Computed properties of LiAuAl2Se4 (I-42m)

This crystal was modelled from LiAgAl2Se4 (I-42m) by replacing Ag by Au.

Method
We optimised the atoms and lattice with plane-wave PBEsol in VASP, keeping the symmetry. For comparison we relaxed it with the hybrid HSE06 (VASP) and the machine-learned potential PET-MAD-S 1.6.

Computing times, on virtual CPUs of a shared Intel Xeon server
Method | k-points | One run
PBEsol (VASP) | 5×5×5 | not given
r2SCAN (GPAW) | 5×5×5 | 3.8 min on 2 CPUs
TASK (GPAW) | 5×5×5 | 2.2 min on 2 CPUs
HSE03 (VASP) | 3×3×3 | not given
HSE06 (VASP) | 3×3×3 | not given
PET-MAD-S 1.6 | n/a | under 1 s on 1 CPU
One run is the wall time to compute the 8-atom cell from scratch, at fixed geometry with those k-points, plus any analysis of its bands, orbitals and charges, which differs between methods. Semilocal runs correct the energies, forces and stresses of HSE03 (VASP) and HSE06 (VASP) for a coarse k-mesh, and a single run's time leaves them out.

The HSE06 k-mesh is coarse, which can put its gap about 0.05 eV off.

Properties
Band gap (eV): PBEsol gives 1.19, HSE06 gives 2.21
Formation energy (eV/atom): PBEsol gives −0.733, HSE06 gives −0.909, PET-MAD-S 1.6 gives −0.898
Volume per atom (Å³): PBEsol gives 23.13, HSE06 gives 23.45, PET-MAD-S 1.6 gives 23.48
Bulk modulus (GPa): PBEsol gives 53
Harmonic-mean electron mass (m_e): PBEsol gives 0.182, HSE06 gives 0.211
Shear modulus (GPa): PBEsol gives 17

In PBEsol the gap is nearly direct; the valence edge is mainly Se p and Au d; the conduction edge is mainly Se s and Al s. Local-orbital BLYP in the program SIESTA disagrees on the volume per atom, giving 25.85 Å³.

Stability
At 0 K, PBEsol finds a vibration that is very soft or unstable, though PBEsol in the program GPAW finds no imaginary vibration at the zone centre.

Structure
The crystal is tetragonal (I-42m). Its primitive cell in fractional coordinates:
a, b, c = 5.523, 5.523, 7.214 Å; α, β, γ = 112.51°, 67.49°, 90°
Li 0 0 0
Al 0.25 0.25 0.5
Al 0.75 0.75 0.5
Se 0.375 0.625 0.7336
Se 0.1087 0.375 0.2664
Se 0.8913 0.1087 0.7336
Se 0.625 0.8913 0.2664
Au 0.5 0.5 0

Li has 4 Se at 2.49 Å; Al has 4 Se at 2.41 Å; Au has 4 Se at 2.58 Å.